Relaxed structures: In3Ga2AlN6

In In3Ga2AlN6, every N atom was replaced by P or Sb. Each began in the structure of In3Ga2AlN6, and the atoms and the lattice relaxed within its symmetry.

In3Ga2AlN6 (Cm), relaxed in r2SCAN+D3(BJ):
{"group": "Cm", "cell": {"a": 12.269, "b": 3.325, "c": 7.971, "beta": 105.05}, "sites": [["Al", "2a", 0.4403, 0, 0.8885], ["Ga", "2a", 0.2235, 0.5, 0.9353], ["Ga", "2a", 0.2813, 0.5, 0.567], ["In", "2a", 0.0572, 0, 0.6237], ["In", "2a", 0.1127, 0, 0.2144], ["In", "2a", 0.3844, 0, 0.2752], ["N", "2a", 0.0059, 0.5, 0.1295], ["N", "2a", 0.0677, 0.5, 0.7915], ["N", "2a", 0.1925, 0, 0.495], ["N", "2a", 0.2361, 0, 0.0677], ["N", "2a", 0.352, 0.5, 0.8204], ["N", "2a", 0.3964, 0.5, 0.4419]]}

In3Ga2AlP6 (Cm), relaxed in r2SCAN:
{"group": "Cm", "cell": {"a": 14.905, "b": 3.998, "c": 9.602, "beta": 105.78}, "sites": [["Al", "2a", 0.4412, 0, 0.8875], ["Ga", "2a", 0.2236, 0.5, 0.9376], ["Ga", "2a", 0.2794, 0.5, 0.5629], ["In", "2a", 0.0578, 0, 0.6172], ["In", "2a", 0.114, 0, 0.2172], ["In", "2a", 0.3858, 0, 0.2767], ["P", "2a", 0.0092, 0.5, 0.141], ["P", "2a", 0.0699, 0.5, 0.7817], ["P", "2a", 0.1889, 0, 0.4926], ["P", "2a", 0.2358, 0, 0.0769], ["P", "2a", 0.3473, 0.5, 0.8188], ["P", "2a", 0.3972, 0.5, 0.4398]]}

In3Ga2AlP6 (Cm), relaxed in PBEsol:
{"group": "Cm", "cell": {"a": 14.848, "b": 3.985, "c": 9.562, "beta": 105.76}, "sites": [["Al", "2a", 0.441, 0, 0.8874], ["Ga", "2a", 0.2238, 0.5, 0.9378], ["Ga", "2a", 0.279, 0.5, 0.5627], ["In", "2a", 0.0578, 0, 0.6171], ["In", "2a", 0.1141, 0, 0.2171], ["In", "2a", 0.3859, 0, 0.277], ["P", "2a", 0.0093, 0.5, 0.1415], ["P", "2a", 0.07, 0.5, 0.7816], ["P", "2a", 0.1888, 0, 0.4922], ["P", "2a", 0.236, 0, 0.077], ["P", "2a", 0.3471, 0.5, 0.8186], ["P", "2a", 0.3972, 0.5, 0.4399]]}

In3Ga2AlP6 (Cm), relaxed in r2SCAN+D3(BJ):
{"group": "Cm", "cell": {"a": 14.841, "b": 3.979, "c": 9.561, "beta": 105.8}, "sites": [["Al", "2a", 0.4411, 0, 0.8874], ["Ga", "2a", 0.2237, 0.5, 0.9375], ["Ga", "2a", 0.2793, 0.5, 0.563], ["In", "2a", 0.0577, 0, 0.6171], ["In", "2a", 0.1142, 0, 0.2173], ["In", "2a", 0.3859, 0, 0.2767], ["P", "2a", 0.0092, 0.5, 0.141], ["P", "2a", 0.0699, 0.5, 0.7819], ["P", "2a", 0.1889, 0, 0.4926], ["P", "2a", 0.2358, 0, 0.0767], ["P", "2a", 0.3472, 0.5, 0.8187], ["P", "2a", 0.3971, 0.5, 0.44]]}

In3Ga2AlSb6 (Cm), relaxed in r2SCAN:
{"group": "Cm", "cell": {"a": 16.663, "b": 4.474, "c": 10.72, "beta": 105.9}, "sites": [["Al", "2a", 0.4418, 0, 0.8879], ["Ga", "2a", 0.2235, 0.5, 0.9384], ["Ga", "2a", 0.2788, 0.5, 0.5618], ["In", "2a", 0.0575, 0, 0.6155], ["In", "2a", 0.114, 0, 0.2181], ["In", "2a", 0.3862, 0, 0.2773], ["Sb", "2a", 0.0103, 0.5, 0.1447], ["Sb", "2a", 0.0699, 0.5, 0.7778], ["Sb", "2a", 0.1876, 0, 0.4914], ["Sb", "2a", 0.2358, 0, 0.0799], ["Sb", "2a", 0.3469, 0.5, 0.8188], ["Sb", "2a", 0.3977, 0.5, 0.4383]]}

In3Ga2AlSb6 (Cm), relaxed in PBEsol:
{"group": "Cm", "cell": {"a": 16.582, "b": 4.456, "c": 10.668, "beta": 105.89}, "sites": [["Al", "2a", 0.4417, 0, 0.888], ["Ga", "2a", 0.2236, 0.5, 0.9384], ["Ga", "2a", 0.2785, 0.5, 0.5618], ["In", "2a", 0.0575, 0, 0.6152], ["In", "2a", 0.1141, 0, 0.2181], ["In", "2a", 0.3861, 0, 0.2775], ["Sb", "2a", 0.0105, 0.5, 0.1452], ["Sb", "2a", 0.07, 0.5, 0.7777], ["Sb", "2a", 0.1876, 0, 0.4911], ["Sb", "2a", 0.2359, 0, 0.0798], ["Sb", "2a", 0.3469, 0.5, 0.8188], ["Sb", "2a", 0.3976, 0.5, 0.4384]]}

In3Ga2AlSb6 (Cm), relaxed in r2SCAN+D3(BJ):
{"group": "Cm", "cell": {"a": 16.577, "b": 4.449, "c": 10.665, "beta": 105.92}, "sites": [["Al", "2a", 0.4417, 0, 0.8878], ["Ga", "2a", 0.2236, 0.5, 0.9383], ["Ga", "2a", 0.2786, 0.5, 0.5619], ["In", "2a", 0.0575, 0, 0.6154], ["In", "2a", 0.1142, 0, 0.2181], ["In", "2a", 0.3863, 0, 0.2773], ["Sb", "2a", 0.0104, 0.5, 0.1447], ["Sb", "2a", 0.0699, 0.5, 0.778], ["Sb", "2a", 0.1876, 0, 0.4914], ["Sb", "2a", 0.2359, 0, 0.0797], ["Sb", "2a", 0.3469, 0.5, 0.8188], ["Sb", "2a", 0.3975, 0.5, 0.4385]]}
